Relaxed structures: InMnF3

Films of InMnF3 with (100) faces were cut to different thicknesses. Each has the bulk's composition, and bare surfaces. Indices refer to the conventional cell of the ordered crystal (Ama2). The in-plane lattice was held at the bulk's, and all atoms relaxed.

InMnF3 (Ama2), spin-polarized, not the ground state, relaxed in r2SCAN:
{"group": "Ama2", "cell": {"a": 4.041, "b": 13.644, "c": 6.681}, "sites": [["F", "4b", 0.25, 0.1158, 0.2916], ["F", "4b", 0.25, 0.2259, 0.8504], ["F", "4b", 0.25, 0.4399, 0.4905], ["In", "4b", 0.25, 0.3736, 0.9967], ["Mn", "4b", 0.25, 0.099, 0.9926]]}

InMnF3 (Ama2), spin-polarized, not the ground state, relaxed in r2SCAN+rVV10 (doubtful: it relaxed to a cell whose proportions differ from the given one's by over 8%):
{"group": "Ama2", "cell": {"a": 4.054, "b": 13.304, "c": 6.379}, "sites": [["F", "4b", 0.25, 0.1166, 0.2988], ["F", "4b", 0.25, 0.2291, 0.8322], ["F", "4b", 0.25, 0.4383, 0.5027], ["In", "4b", 0.25, 0.3766, 0.0026], ["Mn", "4b", 0.25, 0.1002, 0.9856]]}

The (100) surface of InMnF3 (Ama2), 4.1 Å film, spin-polarized, not the ground state, relaxed in HSE06:
10
Lattice="7.1696 0 0 -3.5848 7.0731 0 0 0 15.0307" pbc="T T F"
F 3.733 6.524 6.309
F 0.944 3.021 6.501
In 0.048 5.097 6.687
F 5.194 1.784 6.782
Mn -0.039 1.367 6.855
F 1.609 5.289 8.249
Mn 3.546 5.706 8.175
In 3.633 1.976 8.343
F 4.529 4.052 8.53
F 0.148 0.549 8.722

The (100) surface of InMnF3 (Ama2), 4.1 Å film, spin-polarized, not the ground state, relaxed in PBEsol:
10
Lattice="6.5775 0 0 -3.2887 6.7381 0 0 0 15.0307" pbc="T T F"
F 4.763 1.883 6.411
F 3.265 6.069 6.374
F 1.096 2.875 6.55
Mn 0.024 1.266 6.69
In -0.084 4.852 7.006
In 3.205 1.886 8.024
Mn 3.313 5.472 8.341
F 4.385 3.863 8.481
F 1.474 4.855 8.619
F -0.023 0.669 8.657

The (100) surface of InMnF3 (Ama2), 4.1 Å film, spin-polarized, not the ground state, relaxed in r2SCAN:
10
Lattice="6.6923 0 0 -3.3462 6.8188 0 0 0 15.0307" pbc="T T F"
F 3.276 6.149 6.373
F 4.832 1.944 6.493
F 1.104 2.877 6.548
Mn -0.011 1.28 6.695
In 0.021 4.877 6.868
In 3.368 1.942 8.163
Mn 3.336 5.538 8.336
F 4.45 3.942 8.482
F 1.486 4.875 8.537
F -0.07 0.669 8.658

The (100) surface of InMnF3 (Ama2), 4.1 Å film, spin-polarized, not the ground state, relaxed in r2SCAN+rVV10:
10
Lattice="6.3809 0 0 -3.1904 6.6504 0 0 0 15.0307" pbc="T T F"
F 4.585 2.011 6.394
F 3.014 5.915 6.415
F 1.182 2.765 6.545
Mn -0.007 1.219 6.613
In 0.019 4.758 6.882
In 3.21 1.893 8.149
Mn 3.184 5.432 8.418
F 4.373 3.886 8.486
F -0.177 0.735 8.615
F 1.395 4.639 8.637

The (100) surface of InMnF3 (Ama2), 6.1 Å film, spin-polarized, not the ground state, relaxed in HSE06:
15
Lattice="7.1696 0 0 -3.5848 7.0731 0 0 0 17.0613" pbc="T T F"
F 0.502 2.934 6.193
F 3.494 6.277 6.547
Mn -0.199 1.184 6.636
In 0.194 5.194 6.576
F 5.042 1.466 7.033
F 0.562 0.798 8.531
In 3.782 2.488 8.531
F -1.651 4.803 8.531
F 1.63 5.183 8.531
Mn 3.669 5.65 8.531
F 5.042 1.466 10.028
Mn -0.199 1.184 10.425
In 0.194 5.194 10.485
F 3.494 6.277 10.515
F 0.502 2.934 10.868

The (100) surface of InMnF3 (Ama2), 6.1 Å film, spin-polarized, not the ground state, relaxed in PBEsol:
15
Lattice="6.5775 0 0 -3.2887 6.7381 0 0 0 17.0613" pbc="T T F"
F 0.555 2.845 6.219
In 0.079 5.115 6.532
F 3.23 5.899 6.533
Mn -0.108 1.116 6.624
F 4.539 1.297 7.025
F 0.676 0.727 8.531
In 3.282 2.339 8.531
F -1.38 4.533 8.531
F 1.373 5.08 8.531
Mn 3.363 5.302 8.531
F 4.539 1.297 10.037
Mn -0.108 1.116 10.437
In 0.079 5.115 10.529
F 3.23 5.899 10.529
F 0.555 2.845 10.842

The (100) surface of InMnF3 (Ama2), 6.1 Å film, spin-polarized, not the ground state, relaxed in r2SCAN:
15
Lattice="6.6923 0 0 -3.3462 6.8188 0 0 0 17.0613" pbc="T T F"
F 0.558 2.904 6.331
F 3.239 5.968 6.547
Mn -0.065 1.117 6.64
In 0.031 5.133 6.564
F 4.701 1.374 7.071
F 0.705 0.677 8.531
In 3.437 2.387 8.531
F -1.441 4.565 8.531
F 1.326 5.158 8.531
Mn 3.365 5.35 8.531
F 4.701 1.374 9.991
Mn -0.065 1.117 10.421
In 0.031 5.133 10.497
F 3.239 5.968 10.514
F 0.558 2.904 10.731

The (100) surface of InMnF3 (Ama2), 6.1 Å film, spin-polarized, not the ground state, relaxed in r2SCAN+rVV10:
15
Lattice="6.3809 0 0 -3.1904 6.6504 0 0 0 17.0613" pbc="T T F"
F 0.63 2.864 6.327
In -0.013 5.07 6.526
F 3.075 5.774 6.53
Mn -0.012 1.086 6.622
F 4.445 1.317 7.054
F 0.746 0.634 8.531
In 3.171 2.299 8.531
F -1.346 4.349 8.531
F 1.177 5.179 8.531
Mn 3.192 5.181 8.531
F 4.445 1.317 10.007
Mn -0.012 1.086 10.439
In -0.013 5.07 10.536
F 3.075 5.774 10.532
F 0.63 2.864 10.734

The (100) surface of InMnF3 (Ama2), 8.1 Å film, spin-polarized, not the ground state, relaxed in HSE06:
20
Lattice="7.1696 0 0 -3.5848 7.0731 0 0 0 19.092" pbc="T T F"
F 0.727 3.196 6.273
F -3.349 6.622 6.453
In 0.134 5.366 6.602
Mn -0.113 1.493 6.686
F 5.086 1.576 6.735
F 4.661 4.139 8.204
F 1.645 5.315 8.337
Mn 3.601 5.831 8.338
In 3.651 2.124 8.368
F 0.133 0.96 8.68
F 3.718 6.113 10.412
In 0.067 4.949 10.724
Mn 0.016 1.242 10.754
F 5.23 1.758 10.755
F 1.076 2.934 10.888
F 1.501 5.497 12.357
Mn 3.472 5.58 12.406
In 3.719 1.707 12.49
F 0.235 0.451 12.639
F 4.312 3.878 12.819

The (100) surface of InMnF3 (Ama2), 8.1 Å film, spin-polarized, not the ground state, relaxed in PBEsol:
20
Lattice="6.5775 0 0 -3.2887 6.7381 0 0 0 19.092" pbc="T T F"
F 0.657 3.048 6.168
F 3.535 6.129 6.474
Mn -0.046 1.336 6.602
F 4.578 1.241 6.7
In -0.106 5.146 6.721
F 4.506 3.845 8.162
Mn 3.383 5.473 8.409
In 3.305 1.873 8.466
F 1.454 4.966 8.541
F 0.152 0.908 8.634
F 3.44 5.83 10.458
F 4.743 1.772 10.551
In 0.016 4.865 10.626
Mn 0.094 1.265 10.683
F 1.217 2.893 10.93
In 3.183 1.592 12.371
F 1.289 5.497 12.392
Mn 3.243 5.402 12.49
F 0.246 0.609 12.618
F 3.946 3.69 12.924

The (100) surface of InMnF3 (Ama2), 8.1 Å film, spin-polarized, not the ground state, relaxed in r2SCAN:
20
Lattice="6.6923 0 0 -3.3462 6.8188 0 0 0 19.092" pbc="T T F"
F 0.908 3.106 6.37
F 4.907 1.749 6.516
F 3.444 6.207 6.486
Mn 0.145 1.351 6.602
In -0.159 5.07 6.753
In 3.45 1.974 8.181
F 4.545 4.016 8.229
Mn 3.244 5.543 8.414
F 0.006 0.908 8.635
F 1.301 5.052 8.597
F 4.647 1.767 10.495
F 3.352 5.911 10.457
Mn -0.102 1.276 10.678
F 1.199 2.803 10.863
In 0.104 4.845 10.911
In 3.187 1.748 12.339
Mn 3.492 5.467 12.49
F 0.098 0.612 12.606
F 1.56 5.07 12.576
F 4.255 3.712 12.722
